Relaxed structures: MnGa2Se4

The amount of Ge in MnGa2Se4 was varied, by putting it in place of one Ga atom (site 2 of 2) in cells of 35 and 14 atoms. In each cell the atoms and the lattice relaxed.

Ge substituting for Ga (site 2 of 2) in MnGa2Se4 (I-4), 10% Ge, spin-polarized, relaxed in r2SCAN:
{"group": "I-4", "cell": {"a": 12.724, "c": 10.936}, "sites": [["Ga", "2b", 0, 0, 0.5], ["Ga", "8g", 0.0996, 0.7021, 0.0039], ["Ga", "8g", 0.101, 0.1984, 0.2507], ["Ge", "2d", 0, 0.5, 0.75], ["Mn", "2a", 0, 0, 0], ["Mn", "8g", 0.1013, 0.7002, 0.4955], ["Se", "8g", 0.0442, 0.8529, 0.631], ["Se", "8g", 0.0489, 0.3392, 0.8738], ["Se", "8g", 0.0555, 0.3551, 0.3651], ["Se", "8g", 0.0558, 0.8481, 0.1366], ["Se", "8g", 0.2429, 0.7432, 0.866]]}

Ge substituting for Ga (site 2 of 2) in MnGa2Se4 (I-4), 10% Ge, spin-polarized, relaxed in PBEsol:
{"group": "I-4", "cell": {"a": 12.463, "c": 10.878}, "sites": [["Ga", "2b", 0, 0, 0.5], ["Ga", "8g", 0.1003, 0.7014, 0.003], ["Ga", "8g", 0.1006, 0.1988, 0.2506], ["Ge", "2d", 0, 0.5, 0.75], ["Mn", "2a", 0, 0, 0], ["Mn", "8g", 0.1015, 0.7, 0.4967], ["Se", "8g", 0.0407, 0.8494, 0.6327], ["Se", "8g", 0.051, 0.359, 0.3641], ["Se", "8g", 0.0527, 0.3367, 0.8715], ["Se", "8g", 0.0597, 0.8513, 0.1369], ["Se", "8g", 0.2396, 0.2526, 0.6356]]}

Ge substituting for Ga (site 2 of 2) in MnGa2Se4 (I-4), 25% Ge, spin-polarized, relaxed in r2SCAN:
14
Lattice="-2.8354 2.8369 5.529 2.8354 -2.8369 5.529 5.6806 5.6836 0" pbc="T T T"
Ge 2.843 5.681 2.776
Se 1.337 1.417 4.032
Se 4.409 4.221 4.125
Mn 2.828 -2.819 5.527
Ga 0.043 0.016 5.53
Ga 5.632 -0.011 5.53
Mn 2.848 2.824 5.527
Se 1.493 -1.271 6.984
Se 4.183 1.276 6.984
Se 1.394 4.346 6.978
Se 4.292 7.016 6.978
Ga 0.002 2.839 8.278
Se 1.503 1.425 9.561
Se 4.112 4.304 9.654

Ge substituting for Ga (site 2 of 2) in MnGa2Se4 (I-4), 25% Ge, spin-polarized, relaxed in PBEsol:
14
Lattice="-2.7767 2.7758 5.4841 2.7767 -2.7758 5.4841 5.5615 5.5596 0" pbc="T T T"
Ge 2.783 5.558 2.751
Se 1.288 1.45 3.991
Se 4.323 4.06 4.067
Mn 2.769 -2.762 5.483
Ga 0.033 0.013 5.484
Ga 5.524 -0.009 5.484
Mn 2.788 2.766 5.483
Se 1.521 -1.241 6.94
Se 4.037 1.245 6.94
Se 1.432 4.275 6.942
Se 4.134 6.84 6.942
Ga 0.002 2.778 8.214
Se 1.493 1.33 9.475
Se 4.019 4.279 9.551
